Monoclinic Ni3P2Cl2 from first principles

The starting structure is that of Ni3Se4 (C2/m), with Se replaced by equal parts of P and Cl in one ordered arrangement.

Method
The geometry is from PBE (VASP, 450 eV cutoff) under symmetry constraints. Values from the machine-learned potential PET-OMat-S follow a separate relaxation.

Computing times, on virtual CPUs of a shared server
Method | k-points | One run
PBE (VASP) | 11×6×11 | 5.7 min on 1 CPU
PET-OMat-S | n/a | under 1 s on 1 CPU
One run is the wall time to compute the 7-atom cell from scratch, at fixed geometry with those k-points, plus any analysis of its bands, orbitals and charges, which differs between methods.

The density of states is a broadened average over interpolated bands, and can be 20% or more from the value at the Fermi level itself. The properties listed below are for a state with no moment on Ni. The formation energy's elemental references include orthorhombic P.

Structure
The crystal is monoclinic, C2/m (No. 12), with a = 11.495 Å, b = 3.163 Å, c = 6.433 Å, β = 113.3°. Its sites are P 4i (0.3543, 0, 0.011); Cl 4i (0.1239, 0, 0.466); Ni 2a (0, 0, 0), 4i (0.2539, 0, 0.247).

Properties
Property | Method and value
Formation energy (eV/atom) | PBE gives −0.362, PET-OMat-S gives −0.430
Volume per atom (Å³) | PBE gives 15.35, PET-OMat-S gives 15.14
Bulk modulus (GPa) | PBE gives 80, PET-OMat-S gives 85
Density of states at E_F (states/eV per atom) | PBE gives 0.48
Shear modulus (GPa) | PBE gives 32, PET-OMat-S gives 31
Debye temperature from elasticity (K) | PBE gives 346, PET-OMat-S gives 342
Highest phonon at Γ (cm⁻¹) | PBE gives 373, PET-OMat-S gives 370

It has no band gap in PBE, and the states at the Fermi level are mainly Ni d.

Stability
At 0 K, PBE finds it unstable, with imaginary vibration at the zone centre (down to 73i cm⁻¹).